Relaxed structures: WMoC2

Films of WMoC2 with (100) faces were cut to different thicknesses. Each has the bulk's composition, and bare surfaces. Indices refer to the conventional cell of the ordered crystal (Imm2). On the hexagonal axes of the simpler crystal in which Mo and W aren't told apart, (100) is of the type {11-20}. The in-plane lattice was held at the bulk's, and all atoms relaxed.

WMoC2 (Imm2), relaxed in PBE (GPAW):
{"group": "Imm2", "cell": {"a": 2.917, "b": 5.669, "c": 5.053}, "sites": [["C", "4d", 0, 0.2493, 0.6667], ["Mo", "2a", 0, 0, 0.0012], ["W", "2b", 0, 0.5, 0.9988]]}

The (100) surface of WMoC2 (Imm2), 4.4 Å film, relaxed in PBE (GPAW):
12
Lattice="5.6688 0 0 0 5.0528 0 0 0 15.9208" pbc="T T F"
C 1.426 0.941 6.649
C 4.243 0.941 6.649
W 0 2.399 6.632
Mo 2.834 2.439 6.596
C 1.431 3.394 7.96
C 4.238 3.394 7.96
Mo 0 5.039 7.96
W 2.834 5.05 7.96
C 1.426 0.941 9.271
C 4.243 0.941 9.271
W 0 2.399 9.289
Mo 2.834 2.439 9.325

The (100) surface of WMoC2 (Imm2), 5.8 Å film, relaxed in PBE (GPAW):
16
Lattice="5.6688 0 0 0 5.0528 0 0 0 17.3812" pbc="T T F"
W 0 2.406 6.631
Mo 2.834 2.421 6.602
C 1.422 0.951 6.663
C 4.247 0.951 6.663
C 1.42 3.379 7.941
C 4.249 3.379 7.941
Mo 0 5.05 7.958
W 2.834 5.044 7.954
C 1.414 0.853 9.44
C 4.254 0.853 9.44
W 0 2.517 9.427
Mo 2.834 2.523 9.423
C 1.413 3.477 10.719
C 4.256 3.477 10.719
Mo 0 4.947 10.779
W 2.834 4.932 10.75

The (100) surface of WMoC2 (Imm2), 7.3 Å film, relaxed in PBE (GPAW):
20
Lattice="5.6688 0 0 0 5.0528 0 0 0 18.8415" pbc="T T F"
W 0 2.414 6.622
Mo 2.834 2.438 6.593
C 1.424 0.958 6.665
C 4.244 0.958 6.665
C 1.419 3.375 7.95
C 4.25 3.375 7.95
Mo 0 5.044 7.965
W 2.834 5.041 7.963
C 1.419 0.829 9.421
C 4.25 0.829 9.421
W 0 2.505 9.421
Mo 2.834 2.527 9.421
C 1.419 3.375 10.891
C 4.25 3.375 10.891
Mo 0 5.044 10.876
W 2.834 5.041 10.878
C 1.424 0.958 12.176
C 4.244 0.958 12.176
W 0 2.414 12.22
Mo 2.834 2.438 12.248

The (100) surface of WMoC2 (Imm2), 8.8 Å film, relaxed in PBE (GPAW):
24
Lattice="5.6688 0 0 0 5.0528 0 0 0 20.3019" pbc="T T F"
W 0 2.419 6.615
Mo 2.834 2.442 6.59
C 1.423 0.967 6.664
C 4.246 0.967 6.664
C 1.417 3.373 7.961
C 4.252 3.373 7.961
Mo 0 5.048 7.96
W 2.834 5.042 7.958
C 1.421 0.829 9.424
C 4.248 0.829 9.424
W 0 2.506 9.431
Mo 2.834 2.521 9.426
C 1.414 3.356 10.878
C 4.255 3.356 10.878
Mo 0 5.047 10.876
W 2.834 5.032 10.871
C 1.417 0.847 12.341
C 4.251 0.847 12.341
W 0 2.516 12.344
Mo 2.834 2.522 12.342
C 1.411 3.493 13.637
C 4.257 3.493 13.637
W 2.834 4.945 13.687
Mo 0 4.968 13.712
